Relaxed structures: Os2Fe4GaSn

Biaxial strain was applied to Os2Fe4GaSn in the (010) plane. Positive strain is tensile. Indices refer to the conventional cell of the ordered crystal (Amm2). On the hexagonal axes of the simpler crystal in which Fe and Os aren't told apart, (010) is of the type {11-20}. The atoms and the rest of the lattice relaxed, so that the only stress is the imposed one.

Os2Fe4GaSn (Amm2), -2.4% biaxial strain in the (010) plane, spin-polarized, relaxed in PBEsol (GPAW):
{"group": "Amm2", "cell": {"a": 4.173, "b": 5.491, "c": 9.108}, "sites": [["Fe", "4d", 0, 0.2209, 0.0808], ["Fe", "4e", 0.5, 0.2301, 0.9166], ["Ga", "2a", 0, 0, 0.3454], ["Os", "2a", 0, 0, 0.8359], ["Os", "2b", 0.5, 0, 0.172], ["Sn", "2b", 0.5, 0, 0.6521]]}

Os2Fe4GaSn (Amm2), -1.2% biaxial strain in the (010) plane, spin-polarized, relaxed in PBEsol (GPAW):
{"group": "Amm2", "cell": {"a": 4.225, "b": 5.413, "c": 9.22}, "sites": [["Fe", "4d", 0, 0.2229, 0.0796], ["Fe", "4e", 0.5, 0.231, 0.9177], ["Ga", "2a", 0, 0, 0.3427], ["Os", "2a", 0, 0, 0.8355], ["Os", "2b", 0.5, 0, 0.1724], ["Sn", "2b", 0.5, 0, 0.6548]]}

Os2Fe4GaSn (Amm2), +1.2% biaxial strain in the (010) plane, spin-polarized, relaxed in PBEsol (GPAW):
{"group": "Amm2", "cell": {"a": 4.327, "b": 5.295, "c": 9.444}, "sites": [["Fe", "4d", 0, 0.2276, 0.0773], ["Fe", "4e", 0.5, 0.2333, 0.9198], ["Ga", "2a", 0, 0, 0.3373], ["Os", "2a", 0, 0, 0.836], ["Os", "2b", 0.5, 0, 0.1727], ["Sn", "2b", 0.5, 0, 0.6599]]}

Os2Fe4GaSn (Amm2), +2.4% biaxial strain in the (010) plane, spin-polarized, relaxed in PBEsol (GPAW):
{"group": "Amm2", "cell": {"a": 4.379, "b": 5.252, "c": 9.556}, "sites": [["Fe", "4d", 0, 0.2293, 0.0764], ["Fe", "4e", 0.5, 0.2338, 0.9206], ["Ga", "2a", 0, 0, 0.335], ["Os", "2a", 0, 0, 0.8363], ["Os", "2b", 0.5, 0, 0.1729], ["Sn", "2b", 0.5, 0, 0.6618]]}

Os2Fe4GaSn (Amm2), +2.4% biaxial strain in the (010) plane, other dimensions held, spin-polarized, relaxed in PBEsol (GPAW):
{"group": "Amm2", "cell": {"a": 4.379, "b": 5.347, "c": 9.556}, "sites": [["Fe", "4d", 0, 0.2269, 0.0765], ["Fe", "4e", 0.5, 0.232, 0.9206], ["Ga", "2a", 0, 0, 0.3349], ["Os", "2a", 0, 0, 0.8371], ["Os", "2b", 0.5, 0, 0.172], ["Sn", "2b", 0.5, 0, 0.6617]]}
